Relaxed structures: MgIn2SnN4

In MgIn2SnN4, every Sn atom was replaced by Ge or Zr. Each began in the structure of MgIn2SnN4, and the atoms and the lattice relaxed within its symmetry.

MgIn2SnN4 (Pmm2), unstable to distortion according to a learned potential, relaxed in r2SCAN:
{"group": "Pmm2", "cell": {"a": 3.664, "b": 4.698, "c": 6.549}, "sites": [["In", "1a", 0, 0, 0.9876], ["In", "1c", 0.5, 0, 0.5082], ["Mg", "1b", 0, 0.5, 0.6557], ["N", "1a", 0, 0, 0.6693], ["N", "1b", 0, 0.5, 0.0096], ["N", "1c", 0.5, 0, 0.1673], ["N", "1d", 0.5, 0.5, 0.4899], ["Sn", "1d", 0.5, 0.5, 0.1791]]}

MgIn2GeN4 (Pmm2), unstable to distortion according to a learned potential, relaxed in PBEsol:
{"group": "Pmm2", "cell": {"a": 3.517, "b": 4.616, "c": 6.546}, "sites": [["Ge", "1d", 0.5, 0.5, 0.1856], ["In", "1a", 0, 0, 0.9911], ["In", "1c", 0.5, 0, 0.4971], ["Mg", "1b", 0, 0.5, 0.6485], ["N", "1a", 0, 0, 0.6735], ["N", "1b", 0, 0.5, 0.0343], ["N", "1c", 0.5, 0, 0.1701], ["N", "1d", 0.5, 0.5, 0.4665]]}

MgIn2ZrN4 (Pmm2), relaxed in PBEsol:
{"group": "Pmm2", "cell": {"a": 3.757, "b": 4.642, "c": 6.425}, "sites": [["In", "1a", 0, 0, 0.9898], ["In", "1c", 0.5, 0, 0.51], ["Mg", "1b", 0, 0.5, 0.6596], ["N", "1a", 0, 0, 0.664], ["N", "1b", 0, 0.5, 0.0154], ["N", "1c", 0.5, 0, 0.1622], ["N", "1d", 0.5, 0.5, 0.4911], ["Zr", "1d", 0.5, 0.5, 0.1745]]}

MgIn2GeN4 (Pmm2), held on the lattice of MgIn2SnN4, relaxed in r2SCAN:
{"group": "Pmm2", "cell": {"a": 3.664, "b": 4.698, "c": 6.549}, "sites": [["Ge", "1d", 0.5, 0.5, 0.1869], ["In", "1a", 0, 0, 0.9941], ["In", "1c", 0.5, 0, 0.5001], ["Mg", "1b", 0, 0.5, 0.6412], ["N", "1a", 0, 0, 0.6696], ["N", "1b", 0, 0.5, 0.0398], ["N", "1c", 0.5, 0, 0.1666], ["N", "1d", 0.5, 0.5, 0.4683]]}

MgIn2GeN4 (Pmm2), held on the lattice of MgIn2SnN4, relaxed in PBEsol:
{"group": "Pmm2", "cell": {"a": 3.658, "b": 4.705, "c": 6.537}, "sites": [["Ge", "1d", 0.5, 0.5, 0.1862], ["In", "1a", 0, 0, 0.9941], ["In", "1c", 0.5, 0, 0.5002], ["Mg", "1b", 0, 0.5, 0.6429], ["N", "1a", 0, 0, 0.6696], ["N", "1b", 0, 0.5, 0.0381], ["N", "1c", 0.5, 0, 0.1666], ["N", "1d", 0.5, 0.5, 0.4691]]}
